MgVS2O (C2221)

MgVS2O was modelled from MgVO3 (Cmc21) by replacing 66.7% of the O by S in an ordered pattern.

How was it computed?
Structure relaxed by HSE06 in our DFT code. Also run on that structure: PBEsol+U (VASP; U = 3.25 eV on V d). Relaxed separately: r2SCAN (our DFT code).

Computing times, on virtual CPUs of a shared AMD EPYC server
Method | k-points | One run
HSE06 (our DFT code) | 3×3×3 | 87 s on 2 CPUs
r2SCAN (our DFT code) | 5×5×5 | 2.5 min on 1 CPU
PBEsol+U (VASP) | 5×5×5 | not given
r2SCAN+rVV10 (our DFT code) | 5×5×5 | 82 s on 1 CPU
HISS (our DFT code) | 3×3×3 | 95 s on 2 CPUs
G0W0@HSE06 (VASP) | 2×2×2 | not given
evGW0@r2SCAN (VASP) | 2×2×2 | not given
PBEsol+DMFT (w2dynamics) | 6×6×6 | not given
One run is the wall time to compute the 10-atom cell from scratch, at fixed geometry with those k-points, plus any analysis of its bands, orbitals and charges, which differs between methods. Semilocal runs correct the energies, forces and stresses of HSE06 (our DFT code) and HISS (our DFT code) for a coarse k-mesh, and a single run's time leaves them out. DMFT's k-points and times are for primitive cells, which can have fewer atoms, and one run covers its bands and all the iterations of its loop.

A machine-learned potential finds that this structure, once disturbed, distorts and gains at least 117 meV per atom. The formation energy's elemental references include the S8 molecule. The HSE06 k-mesh is coarse, which can put its gap about 0.05 eV off. Bulk MgVS2O was computed with parallel spins. At its relaxed geometry under PBEsol, the lower of two antiparallel starts ends within 15 meV per magnetic atom, so the true order is left open.

Where are the atoms?
The crystal is orthorhombic (C2221). Its primitive cell in extended XYZ format, in Å:
10
Lattice="3.1285 -6.5412 0 3.1285 6.5412 0 0 0 5.6644" pbc="T T T"
S 3.129 -2.831 2.905
S 3.129 2.831 0.073
S 4.937 0 1.489
S 1.32 0 4.321
O 2.161 0 1.489
O 4.096 0 4.321
Mg 3.129 -5.204 2.905
Mg 3.129 5.204 0.073
V 3.129 -0.723 2.905
V 3.129 0.723 0.073

What does the calculation predict?
Method | Band gap (eV) | Formation energy (eV/atom) | Spin moment per atom (μB) | Volume per atom (Å³)
HSE06 | 2.20 | −1.468 | 0.20 | 23.18
r2SCAN | 0.47 | −1.483 | 0.20 | 23.13
PBEsol+U | 1.15 | n/a | 0.20 | n/a

The self-consistent evGW0@r2SCAN in the program VASP gives a band gap of 1.38 eV. The hybrid HISS in our DFT code disagrees on the band gap, giving 3.17 eV. Dynamical mean-field theory (PBEsol+DMFT in w2dynamics; U = 5.8 eV and J = 0.64 eV on V d; a static U of 8 eV on O p and 3 eV on S p) describes the paramagnet at 600 K. Such results depend on U and J, and some true Mott insulators stay metals. The paramagnet is a metal whose quasiparticles are damped, so its mass enhancement is rough. It has a mass enhancement of 3.8 and unscreened d moments of up to 1.1 μB.

What is known of its stability?
At 0 K, HSE06 finds it unstable, with imaginary vibration at the zone centre (down to 173i cm⁻¹).